Relaxed structures from a DFT study of 2H-WS2 (P63/mmc) with P on 6.25% of the S sites (2.3×10²¹ cm⁻³); bulk layered crystal, periodic array of neutral dopants, at the undoped r2SCAN+rVV10 lattice

They can include metastable forms, forms that only their symmetry keeps from distorting, and reference structures, such as a clean host or a free molecule. Many lattices were held, and may come from another functional.

A doped cell (W8PS15), relaxed in r2SCAN+rVV10 on the undoped crystal's lattice:
{"group": "P3m1", "cell": {"a": 6.341, "c": 12.494}, "sites": [["P", "1a", 0, 0, 0.3784], ["S", "1a", 0, 0, 0.1262], ["S", "1b", "1/3", "2/3", 0.6236], ["S", "1b", "1/3", "2/3", 0.8741], ["S", "3d", 0.0027, 0.5013, 0.1269], ["S", "3d", 0.3324, 0.1662, 0.6235], ["S", "3d", 0.3336, 0.1668, 0.8743], ["S", "3d", 0.5004, 0.0007, 0.3764], ["W", "1a", 0, 0, 0.749], ["W", "1b", "1/3", "2/3", 0.2523], ["W", "3d", 0.3317, 0.1659, 0.2519], ["W", "3d", 0.5001, 0.0002, 0.7487]]}
